Relaxed structures: Ca2PtNi3

One point defect at a time was put into Ca2PtNi3: C interstitial; N interstitial. The perfect cell has 24 atoms. Its lattice was held, and the atoms relaxed.

A neutral C interstitial in Ca2PtNi3 (R-3m), 24-atom cell, relaxed in r2SCAN:
{"group": "R3m", "cell": {"a": 10.149, "c": 12.841}, "sites": [["C", "3a", 0, 0, 0.8433], ["Ca", "3a", 0, 0, 0.3748], ["Ca", "3a", 0, 0, 0.6259], ["Ca", "9b", 0.0017, 0.5008, 0.3763], ["Ca", "9b", 0.167, 0.334, 0.9546], ["Ni", "9b", 0.0837, 0.1674, 0.1635], ["Ni", "9b", 0.1995, 0.0998, 0.8314], ["Ni", "18c", 0.0906, 0.4181, 0.1645], ["Pt", "3a", 0, 0, 0.0033], ["Pt", "9b", 0.0061, 0.503, 0.9961]]}

A neutral C interstitial in Ca2PtNi3 (R-3m), 24-atom cell, relaxed in PBEsol:
{"group": "R3m", "cell": {"a": 10.093, "c": 12.728}, "sites": [["C", "3a", 0, 0, 0.8434], ["Ca", "3a", 0, 0, 0.3743], ["Ca", "3a", 0, 0, 0.6262], ["Ca", "9b", 0.0021, 0.501, 0.3763], ["Ca", "9b", 0.1669, 0.3339, 0.9547], ["Ni", "9b", 0.0837, 0.1674, 0.1634], ["Ni", "9b", 0.2, 0.1, 0.8318], ["Ni", "18c", 0.0909, 0.4184, 0.1644], ["Pt", "3a", 0, 0, 0.003], ["Pt", "9b", 0.0063, 0.5032, 0.9961]]}

A neutral N interstitial in Ca2PtNi3 (R-3m), 24-atom cell, relaxed in r2SCAN:
{"group": "R3m", "cell": {"a": 10.149, "c": 12.841}, "sites": [["Ca", "3a", 0, 0, 0.3761], ["Ca", "3a", 0, 0, 0.6267], ["Ca", "9b", 0.0001, 0.5001, 0.3763], ["Ca", "9b", 0.1683, 0.3365, 0.9557], ["N", "3a", 0, 0, 0.8327], ["Ni", "9b", 0.0834, 0.1669, 0.1626], ["Ni", "9b", 0.1986, 0.0993, 0.8327], ["Ni", "18c", 0.0904, 0.4186, 0.1654], ["Pt", "3a", 0, 0, 0.0004], ["Pt", "9b", 0.0064, 0.5032, 0.9967]]}

A neutral N interstitial in Ca2PtNi3 (R-3m), 24-atom cell, relaxed in PBEsol:
{"group": "R3m", "cell": {"a": 10.093, "c": 12.728}, "sites": [["Ca", "3a", 0, 0, 0.3755], ["Ca", "3a", 0, 0, 0.6271], ["Ca", "9b", 0.0005, 0.5003, 0.3762], ["Ca", "9b", 0.1682, 0.3363, 0.9556], ["N", "3a", 0, 0, 0.8349], ["Ni", "9b", 0.0835, 0.167, 0.1625], ["Ni", "9b", 0.1988, 0.0994, 0.8327], ["Ni", "18c", 0.0907, 0.4189, 0.1652], ["Pt", "3a", 0, 0, 0.0005], ["Pt", "9b", 0.0066, 0.5033, 0.9966]]}
